Relaxed structures: LiH3N3C3O3Cl

One point defect at a time was put into LiH3N3C3O3Cl: H vacancy; Li-on-N antisite; O vacancy. The perfect cell has 28 atoms. Its lattice was held, and the atoms relaxed.

LiH3N3C3O3Cl (R3m), relaxed in HSE06:
{"group": "R3m", "cell": {"a": 7.713, "c": 10.069}, "sites": [["C", "9b", 0.1046, 0.2093, 0.6065], ["Cl", "3a", 0, 0, 0.2391], ["H", "9b", 0.0203, 0.5101, 0.935], ["Li", "3a", 0, 0, 0.999], ["N", "9b", 0.1994, 0.0997, 0.6064], ["O", "9b", 0.1956, 0.3911, 0.6064]]}

LiH3N3C3O3Cl (R3m), relaxed in PBEsol:
{"group": "R3m", "cell": {"a": 7.702, "c": 9.716}, "sites": [["C", "9b", 0.1052, 0.2104, 0.6054], ["Cl", "3a", 0, 0, 0.2482], ["H", "9b", 0.0247, 0.5124, 0.9349], ["Li", "3a", 0, 0, 0.9993], ["N", "9b", 0.2006, 0.1003, 0.6052], ["O", "9b", 0.1971, 0.3942, 0.6057]]}

LiH3N3C3O3Cl (R3m), relaxed in r2SCAN:
{"group": "R3m", "cell": {"a": 7.726, "c": 9.472}, "sites": [["C", "9b", 0.1048, 0.2095, 0.605], ["Cl", "3a", 0, 0, 0.2516], ["H", "9b", 0.0204, 0.5102, 0.9355], ["Li", "3a", 0, 0, 0.9987], ["N", "9b", 0.1994, 0.0997, 0.605], ["O", "9b", 0.196, 0.392, 0.6047]]}

LiH3N3C3O3Cl (R3m), relaxed in r2SCAN+D3(BJ) (doubtful: it relaxed to a cell whose proportions differ from the given one's by over 8%):
{"group": "R3m", "cell": {"a": 7.701, "c": 9.261}, "sites": [["C", "9b", 0.21, 0.105, 0.3953], ["Cl", "3a", 0, 0, 0.7455], ["H", "9b", 0.1773, 0.3546, 0.3978], ["Li", "3a", 0, 0, 0.0015], ["N", "9b", 0.1, 0.1999, 0.3952], ["O", "9b", 0.0597, 0.5298, 0.7291]]}

A neutral H vacancy in LiH3N3C3O3Cl (R3m), 28-atom cell, spin-polarized, relaxed in HSE06:
27
Lattice="-7.7131 0 0 3.8565 -6.6797 0 3.8565 -2.2266 6.7129" pbc="T T T"
Cl 4.079 -6.808 2.348
O 0.254 -6.442 2.729
H -3.603 -4.737 2.712
O 1.849 -3.679 2.729
C -4.812 -3.073 2.747
N -4.757 -1.707 2.748
H -5.649 -1.192 2.694
H -1.556 -1.191 2.712
C -3.602 -0.976 2.747
N -3.602 -3.705 2.763
O -1.341 -3.679 2.849
C -2.393 -3.072 2.795
N -2.449 -1.708 2.763
Li 0.282 -4.616 3.284
Cl 0.332 -4.645 5.785
O 1.284 -7.822 5.998
C 2.31 -7.164 6.047
N 2.359 -5.815 6.03
C 3.503 -5.098 6.047
O 3.56 -3.881 5.998
N 3.535 -7.813 6.124
N 4.677 -5.834 6.124
H -2.156 -5.331 6.135
H -0.318 -2.147 6.135
C 4.749 -7.195 6.176
O 5.799 -7.801 6.262
Li 7.45 -8.754 6.672

A neutral H vacancy in LiH3N3C3O3Cl (R3m), 28-atom cell, spin-polarized, relaxed in PBEsol:
27
Lattice="-7.7025 0 0 3.8512 -6.6705 0 3.8512 -2.2235 6.4772" pbc="T T T"
Cl 4.056 -6.789 2.368
O 0.233 -6.401 2.616
H -3.619 -4.748 2.621
O 1.808 -3.672 2.616
C -4.833 -3.06 2.635
N -4.778 -1.688 2.632
H -5.687 -1.164 2.592
H -1.549 -1.162 2.621
C -3.617 -0.955 2.635
N -3.617 -3.696 2.656
C -2.404 -3.059 2.692
N -2.459 -1.69 2.656
O -1.342 -3.672 2.754
Li 0.263 -4.599 3.19
Cl 0.319 -4.631 5.673
O 1.285 -7.834 5.798
C 2.321 -7.174 5.831
N 2.377 -5.819 5.808
C 3.523 -5.094 5.831
O 3.576 -3.866 5.798
N 3.553 -7.825 5.893
C 4.773 -7.203 5.936
N 4.701 -5.835 5.893
H -2.105 -5.33 5.9
H -0.288 -2.183 5.9
O 5.832 -7.814 6.01
Li 7.449 -8.747 6.452

A neutral H vacancy in LiH3N3C3O3Cl (R3m), 28-atom cell, spin-polarized, relaxed in r2SCAN:
27
Lattice="-7.7256 0 0 3.8628 -6.6905 0 3.8628 -2.2302 6.3148" pbc="T T T"
Cl 4.142 -6.852 2.315
H -3.551 -4.779 2.513
O -1.277 -3.723 2.54
C -2.337 -3.111 2.55
H -1.499 -1.226 2.513
O 0.314 -6.48 2.579
N -3.549 -3.746 2.553
O 1.906 -3.722 2.579
C -4.763 -3.113 2.589
N -4.706 -1.743 2.63
N -2.393 -1.745 2.553
H -5.599 -1.228 2.608
C -3.549 -1.009 2.589
Li 0.318 -4.644 3.087
Cl 0.244 -4.601 5.548
O 1.219 -7.801 5.616
N 2.312 -5.795 5.598
O 3.503 -3.846 5.616
C 2.252 -7.146 5.666
C 3.452 -5.068 5.666
N 3.479 -7.793 5.784
C 4.698 -7.173 5.839
N 4.626 -5.806 5.784
H -2.218 -5.303 5.808
H -0.38 -2.118 5.808
O 5.751 -7.781 5.936
Li 7.406 -8.736 6.283

A neutral H vacancy in LiH3N3C3O3Cl (R3m), 28-atom cell, spin-polarized, relaxed in r2SCAN+D3(BJ) (doubtful: it relaxed to a cell whose proportions differ from the given one's by over 8%):
27
Lattice="-7.701 0 0 3.8505 -6.6693 0 3.8505 -2.2231 6.1738" pbc="T T T"
Cl 4.156 -6.846 2.291
H -3.516 -4.784 2.447
O -1.245 -3.727 2.448
H -1.466 -1.232 2.447
O 0.336 -6.466 2.524
N -3.515 -3.75 2.487
O 1.918 -3.727 2.524
C -4.728 -3.118 2.538
C -2.304 -3.116 2.475
N -2.36 -1.751 2.487
C -3.514 -1.016 2.538
N -4.67 -1.75 2.596
H -5.563 -1.234 2.582
Li 0.333 -4.638 3.021
N 2.28 -5.763 5.44
O 1.184 -7.765 5.484
C 2.219 -7.111 5.53
C 3.417 -5.035 5.53
Cl 0.204 -4.564 5.451
O 3.466 -3.813 5.484
N 3.443 -7.758 5.659
C 4.662 -7.138 5.709
N 4.59 -5.772 5.659
H -2.229 -5.269 5.683
H -0.402 -2.104 5.683
O 5.715 -7.746 5.802
Li 7.359 -8.695 6.147

A neutral O vacancy in LiH3N3C3O3Cl (R3m), 28-atom cell, relaxed in HSE06:
27
Lattice="-7.7131 0 0 3.8565 -6.6797 0 3.8565 -2.2266 6.7129" pbc="T T T"
Cl 3.728 -6.606 2.314
C -0.123 -7.437 2.736
O -0.125 -6.223 2.716
H -3.98 -4.516 2.71
O 1.47 -3.46 2.716
C 2.523 -2.855 2.736
N -5.133 -1.49 2.725
H -6.024 -0.975 2.668
H -1.935 -0.975 2.71
N -3.98 -3.488 2.771
O -1.716 -3.462 2.821
C -2.767 -2.856 2.789
N -2.826 -1.49 2.771
Li -0.091 -4.401 3.352
Cl 0.14 -4.534 5.757
O 1.729 -8.067 6.135
N 4.013 -8.064 6.099
C 2.779 -7.45 6.125
C 5.22 -7.467 6.083
N 2.831 -6.088 6.133
N 5.134 -6.123 6.099
H -1.704 -5.587 6.058
H 1.936 -5.571 6.088
C 3.985 -5.361 6.125
O 3.994 -4.144 6.135
H 0.13 -2.41 6.058
Li -3.775 -2.274 6.682

A neutral O vacancy in LiH3N3C3O3Cl (R3m), 28-atom cell, relaxed in PBEsol:
27
Lattice="-7.7025 0 0 3.8512 -6.6705 0 3.8512 -2.2235 6.4772" pbc="T T T"
Cl 3.716 -6.593 2.305
C -0.125 -7.418 2.623
O -0.128 -6.193 2.607
H -3.978 -4.539 2.61
O 1.448 -3.464 2.607
C 2.51 -2.853 2.623
N -5.135 -1.482 2.609
H -6.044 -0.957 2.558
H -1.909 -0.956 2.61
N -3.976 -3.49 2.661
O -1.698 -3.467 2.714
C -2.759 -2.854 2.679
N -2.817 -1.482 2.661
Li -0.095 -4.392 3.236
Cl 0.155 -4.536 5.644
O 1.721 -8.076 5.919
N 4.025 -8.07 5.885
C 2.779 -7.453 5.91
C 5.237 -7.471 5.876
N 2.834 -6.083 5.92
N 5.15 -6.121 5.885
H -1.663 -5.572 5.854
H 1.921 -5.556 5.884
C 3.993 -5.351 5.91
O 4.003 -4.123 5.919
H 0.143 -2.445 5.854
Li -3.883 -2.205 6.4

A neutral O vacancy in LiH3N3C3O3Cl (R3m), 28-atom cell, relaxed in r2SCAN:
27
Lattice="-7.7256 0 0 3.8628 -6.6905 0 3.8628 -2.2302 6.3148" pbc="T T T"
Cl 3.715 -6.605 2.287
O -0.143 -6.218 2.523
O 1.45 -3.457 2.523
N -5.158 -1.482 2.538
H -6.051 -0.967 2.493
C -0.14 -7.438 2.553
H -4.004 -4.515 2.568
N -4.004 -3.484 2.609
C -2.787 -2.851 2.627
C 2.508 -2.85 2.553
N -2.847 -1.481 2.609
H -1.955 -0.966 2.568
O -1.731 -3.461 2.662
Li -0.104 -4.4 3.15
Cl 0.163 -4.554 5.535
N 4.046 -8.093 5.708
C 5.26 -7.497 5.692
N 5.169 -6.148 5.708
H -1.682 -5.608 5.681
H 0.153 -2.429 5.681
O 1.751 -8.099 5.764
C 2.805 -7.478 5.754
N 2.86 -6.111 5.786
H 1.964 -5.594 5.769
C 4.016 -5.381 5.754
O 4.026 -4.158 5.764
Li -3.837 -2.245 6.247

A neutral O vacancy in LiH3N3C3O3Cl (R3m), 28-atom cell, relaxed in r2SCAN+D3(BJ) (doubtful: it relaxed to a cell whose proportions differ from the given one's by over 8%):
27
Lattice="-7.701 0 0 3.8505 -6.6693 0 3.8505 -2.2231 6.1738" pbc="T T T"
Cl 3.664 -6.562 2.253
O -0.182 -6.17 2.439
O 1.402 -3.427 2.439
N -5.182 -1.454 2.447
H -6.074 -0.939 2.394
C -0.178 -7.389 2.48
H -4.03 -4.485 2.531
C 2.46 -2.821 2.48
H -1.981 -0.937 2.531
N -4.03 -3.454 2.567
O -1.759 -3.431 2.64
C -2.814 -2.822 2.592
N -2.874 -1.452 2.567
Li -0.132 -4.37 3.08
Cl 0.207 -4.566 5.431
C 5.291 -7.501 5.541
H -1.627 -5.612 5.535
H 0.196 -2.454 5.535
O 1.784 -8.103 5.647
N 4.078 -8.096 5.563
C 2.837 -7.482 5.634
N 5.2 -6.153 5.563
C 4.048 -5.385 5.634
O 4.059 -4.162 5.647
N 2.894 -6.117 5.688
H 1.998 -5.6 5.68
Li -3.831 -2.234 6.089
